Orthorhombic YbCoIn2 from first principles

YbCoIn2 was modelled from YbNiIn2 (Cmcm) by replacing Ni by Co.

How was it computed?
We optimised the atoms and lattice with plane-wave r2SCAN in our DFT code, keeping the symmetry. We then ran the hybrid HSE06 (our DFT code) on the result. For comparison we relaxed it with PBEsol (our DFT code) and the machine-learned potential MACE-MPA-0.

Computing times, on virtual CPUs of a shared AMD EPYC server
Method | k-points | One run
r2SCAN (our DFT code) | 10×10×5 | 2.4 min on 2 CPUs
r2SCAN (VASP) | 10×10×5 | not given
PBEsol (our DFT code) | 10×10×5 | 2.3 min on 1 CPU
r2SCAN (our DFT code, second run) | 10×10×5 | 2.3 min on 1 CPU
HSE06 (our DFT code) | 8×8×4 | 4.3 min on 12 CPUs
HSEsol (our DFT code) | 8×8×4 | 4.4 min on 12 CPUs
MACE-MPA-0 | n/a | under 1 s on 1 CPU
One run is the wall time to compute the 8-atom cell from scratch, at fixed geometry with those k-points, plus any analysis of its bands, orbitals and charges, which differs between methods.

The properties listed below are for a state with no moment on Co. HSE06 tends to make a metal's bands too wide and its moments too large, so a GGA is often nearer to measurement. The density of states is a broadened average over interpolated bands, and can be 20% or more from the value at the Fermi level itself.

Where are the atoms?
data_YbCoIn2
_symmetry_space_group_name_H-M 'Cmcm'
_symmetry_Int_Tables_number 63
_cell_length_a 4.194
_cell_length_b 10.237
_cell_length_c 7.644
_cell_angle_alpha 90
_cell_angle_beta 90
_cell_angle_gamma 90
loop_
_atom_site_label
_atom_site_fract_x
_atom_site_fract_y
_atom_site_fract_z
Co1 0 0.2187 0.25
In1 0 0.6491 0.0523
Yb1 0 0.0624 0.75

What does the calculation predict?
Property | r2SCAN | HSE06 | PBEsol | MACE-MPA-0
Formation energy (eV/atom) | −0.233 | n/a | −0.261 | −0.274
Volume per atom (Å³) | 20.51 | n/a | 19.95 | 21.67
Bulk modulus (GPa) | n/a | n/a | n/a | 54
Density of states at E_F (states/eV per atom) | 2.03 | 0.55 | 2.02 | n/a

It has no band gap in r2SCAN. It has none in HSE06 or HSEsol either. In VASP, r2SCAN gives a formation energy of −0.286 eV/atom and a density of states at E_F of 0.74 states/eV per atom.

What is known of its stability?
At 0 K, MACE-MPA-0 finds no imaginary vibration in a supercell of 64 atoms.